Crystal record: AgNiCu2 (Cm)

This crystal was derived from PtNiCu2 (Cm; itself made from Cu by substitution) by replacing Pt by Ag.

How was it computed?
The geometry is from PBEsol (420 eV cutoff) under symmetry constraints. Single-point runs followed with r2SCAN. Values from the machine-learned potential SevenNet-0 follow a separate relaxation.

Computing times, on virtual CPUs of a shared Intel Xeon (Granite Rapids) server
Method | k-points | One run
PBEsol | 14×14×8 | 2.3 min on 2 CPUs
r2SCAN | 14×14×8 | 3.7 min on 1 CPU
SevenNet-0 | n/a | under 1 s on 1 CPU
One run is the wall time to compute the 4-atom cell from scratch, at fixed geometry with those k-points, plus any analysis of its bands, orbitals and charges, which differs between methods.

The density of states is a broadened average over interpolated bands, and can be 20% or more from the value at the Fermi level itself. The properties listed below are for a state with no moment on Ni. The Fermi velocity is from interpolated bands, which at times puts it 10 to 20% too low.

Where are the atoms?
data_AgNiCu2
_symmetry_space_group_name_H-M 'Cm'
_symmetry_Int_Tables_number 8
_cell_length_a 8.571
_cell_length_b 2.655
_cell_length_c 4.465
_cell_angle_alpha 90
_cell_angle_beta 101.7
_cell_angle_gamma 90
loop_
_atom_site_label
_atom_site_fract_x
_atom_site_fract_y
_atom_site_fract_z
Ni1 0.7439 0 0.2327
Cu1 0.0016 0 0.004
Cu2 0.2555 0 0.7632
Ag1 0.499 0 0.5001

What is known of its stability?
At 0 K, SevenNet-0 finds a vibration that is very soft or unstable. In PBEsol it is unstable against its elements.

What does the calculation predict?
Formation energy (eV/atom): PBEsol gives 0.133, SevenNet-0 gives 0.141
Volume per atom (Å³): PBEsol gives 12.43, SevenNet-0 gives 13.12
Bulk modulus (GPa): SevenNet-0 gives 134
Density of states at E_F (states/eV per atom): PBEsol gives 0.52, r2SCAN gives 0.49
Mean Fermi velocity (10⁵ m/s): PBEsol gives 5.0, r2SCAN gives 5.4

It has no band gap in PBEsol.